Relaxed structures: Y3C2

Biaxial strain was applied to Y3C2 in the (11-20) plane. Positive strain is tensile. The atoms and the rest of the lattice relaxed, so that the only stress is the imposed one.

Y3C2 (R-3m), relaxed in PBEsol (VASP):
{"group": "R-3m", "cell": {"a": 3.583, "c": 27.801}, "sites": [["C", "6c", 0, 0, 0.3902], ["Y", "3a", 0, 0, 0], ["Y", "6c", 0, 0, 0.2355]]}

Y3C2 (R-3m), -1.6% biaxial strain in the (11-20) plane, relaxed in r2SCAN (VASP):
{"group": "C2/m", "cell": {"a": 6.19, "b": 3.654, "c": 9.477, "beta": 102.57}, "sites": [["C", "4i", 0.1114, 0.5, 0.8283], ["Y", "2a", 0, 0, 0], ["Y", "4i", 0.2355, 0, 0.7052]]}

Y3C2 (R-3m), -1.6% biaxial strain in the (11-20) plane, relaxed in PBEsol (VASP):
{"group": "C2/m", "cell": {"a": 6.107, "b": 3.605, "c": 9.341, "beta": 102.59}, "sites": [["C", "4i", 0.1107, 0.5, 0.8275], ["Y", "2a", 0, 0, 0], ["Y", "4i", 0.2338, 0, 0.7021]]}

Y3C2 (R-3m), -0.8% biaxial strain in the (11-20) plane, relaxed in r2SCAN (VASP):
{"group": "C2/m", "cell": {"a": 6.24, "b": 3.643, "c": 9.554, "beta": 102.57}, "sites": [["C", "4i", 0.1108, 0.5, 0.8292], ["Y", "2a", 0, 0, 0], ["Y", "4i", 0.236, 0, 0.7073]]}

Y3C2 (R-3m), -0.8% biaxial strain in the (11-20) plane, relaxed in PBEsol (VASP):
{"group": "C2/m", "cell": {"a": 6.156, "b": 3.594, "c": 9.417, "beta": 102.59}, "sites": [["C", "4i", 0.1103, 0.5, 0.8285], ["Y", "2a", 0, 0, 0], ["Y", "4i", 0.2347, 0, 0.7042]]}

Y3C2 (R-3m), +0.8% biaxial strain in the (11-20) plane, relaxed in r2SCAN (VASP):
{"group": "C2/m", "cell": {"a": 6.341, "b": 3.622, "c": 9.708, "beta": 102.57}, "sites": [["C", "4i", 0.1093, 0.5, 0.8311], ["Y", "2a", 0, 0, 0], ["Y", "4i", 0.2367, 0, 0.7114]]}

Y3C2 (R-3m), +0.8% biaxial strain in the (11-20) plane, relaxed in PBEsol (VASP):
{"group": "C2/m", "cell": {"a": 6.256, "b": 3.573, "c": 9.569, "beta": 102.59}, "sites": [["C", "4i", 0.1093, 0.5, 0.8304], ["Y", "2a", 0, 0, 0], ["Y", "4i", 0.2361, 0, 0.7085]]}

Y3C2 (R-3m), +1.6% biaxial strain in the (11-20) plane, relaxed in r2SCAN (VASP):
{"group": "C2/m", "cell": {"a": 6.391, "b": 3.613, "c": 9.785, "beta": 102.57}, "sites": [["C", "4i", 0.1081, 0.5, 0.8321], ["Y", "2a", 0, 0, 0], ["Y", "4i", 0.2366, 0, 0.7136]]}

Y3C2 (R-3m), +1.6% biaxial strain in the (11-20) plane, relaxed in PBEsol (VASP):
{"group": "C2/m", "cell": {"a": 6.305, "b": 3.565, "c": 9.645, "beta": 102.59}, "sites": [["C", "4i", 0.1084, 0.5, 0.8314], ["Y", "2a", 0, 0, 0], ["Y", "4i", 0.2364, 0, 0.7107]]}

Y3C2 (R-3m), +1.6% biaxial strain in the (11-20) plane, other dimensions held, relaxed in r2SCAN (VASP):
{"group": "C2/m", "cell": {"a": 6.391, "b": 3.632, "c": 9.785, "beta": 102.57}, "sites": [["C", "4i", 0.1087, 0.5, 0.8321], ["Y", "2a", 0, 0, 0], ["Y", "4i", 0.237, 0, 0.714]]}

Y3C2 (R-3m), +1.6% biaxial strain in the (11-20) plane, other dimensions held, relaxed in PBEsol (VASP):
{"group": "C2/m", "cell": {"a": 6.305, "b": 3.583, "c": 9.645, "beta": 102.59}, "sites": [["C", "4i", 0.1089, 0.5, 0.8314], ["Y", "2a", 0, 0, 0], ["Y", "4i", 0.2366, 0, 0.7111]]}
